Crystal record: Ba2MnGe2O7 (P-421m)

The starting structure is that of Sr2MgGe2O7 (P-421m), with Mg replaced by Mn, and Sr replaced by Ba.

Method
VASP relaxed the atoms and the lattice in PBE+U, with PBE PAW potentials (O, Mn_pv, Ge_d, Ba_sv_GW), a 520 eV cutoff, Gaussian smearing of 0.05 eV, U = 3.9 eV on Mn d and 3×3×4 k-points along the computed cell's own vectors. r2SCAN was run once at that geometry, with no U, from the same starting spins. The spins are collinear and spin–orbit coupling is left out, so no moment has an orbital part. An atom's moment is the part within a sphere round it, so the atoms' moments needn't add up to the cell's. In a test, such moments on V to Ni lay typically 0.2 to 0.4 μB from measured ordered moments. In a test, a search of spin orders like the one below ended with antiparallel spins for three in four known antiferromagnets, and with parallel ones for seven in eight ferromagnets.

Computing times, on virtual CPUs of a shared server
Method | k-points | Work | Runs | Total CPU time
PBE+U (VASP) | 3×3×4 | 1 cell of 24 atoms, relaxed | 5 | 93 min
r2SCAN (VASP) | 3×3×4 | 1 cell of 24 atoms, fixed geometry | 1 | 36 min
A total includes any relaxation, mostly from another method's geometry, and further runs for band edges, spin states, other properties or references, whose cells and meshes can differ.

The PBE+U formation energy is against the pure elements, each relaxed by the same method but with no U on Mn. It includes the fitted corrections of Wang et al. (2021) that the Materials Project uses: −0.687 eV for each O and −1.668 eV for each Mn. In a test on known compounds, such values lay typically 0.05 eV per atom from measured enthalpies, and over 0.18 in one case of ten. It doesn't show whether the crystal is stable against other compounds.

Structure
The crystal is tetragonal (P-421m). Its 24-atom cell in POSCAR format:
Ba2MnGe2O7
1.0
8.6027 0 0
0 8.6027 0
0 0 5.5934
O Mn Ge Ba
14 2 4 4
Direct
0 0.5 0.1689
0.079 0.8116 0.1969
0.3116 0.579 0.1969
0.6884 0.421 0.1969
0.921 0.1884 0.1969
0.3615 0.1385 0.2656
0.6385 0.8615 0.2656
0.1385 0.6385 0.7344
0.8615 0.3615 0.7344
0.1884 0.079 0.8031
0.421 0.3116 0.8031
0.579 0.6884 0.8031
0.8116 0.921 0.8031
0.5 0 0.8311
0 0 0
0.5 0.5 0
0.1392 0.6392 0.0466
0.8608 0.3608 0.0466
0.3608 0.1392 0.9534
0.6392 0.8608 0.9534
0.3336 0.8336 0.4921
0.6664 0.1664 0.4921
0.1664 0.3336 0.5079
0.8336 0.6664 0.5079

Spin moments in μB, in the same order of atoms:
PBE+U: 0.00 0.02 −0.02 −0.02 0.02 0.00 0.00 0.00 0.00 0.02 −0.02 −0.02 0.02 0.00 4.58 −4.58 0.00 0.00 0.00 0.00 0.00 0.00 0.00 0.00
r2SCAN: 0.00 0.04 −0.04 −0.04 0.04 0.00 0.00 0.00 0.00 0.04 −0.04 −0.04 0.04 0.00 4.49 −4.49 0.00 0.00 0.00 0.00 0.00 0.00 0.00 0.00

Results
Property | Method and value
Net spin moment of the 24-atom cell | PBE+U gives 0.00 μB, r2SCAN gives 0.00 μB
Formation energy | PBE+U gives −2.633 eV/atom
Volume | PBE+U gives 17.25 Å³ per atom

In PBE+U the state given has antiparallel spins that cancel, and a gap at the computed k-points. Its spins started with sizes of 5 μB on Mn. The crystal was first relaxed from a start with parallel spins, and one other pattern of signs was then tried at that geometry. That lay 2 meV per atom of Mn below the first state, so it was relaxed in its turn and is the one given. The first had parallel spins, with a net moment of 10.00 μB for this cell. So small a difference leaves the true order open. The relaxation kept the symmetry of the atoms and their starting spins. Any distortions of under 0.02 Å were then averaged out.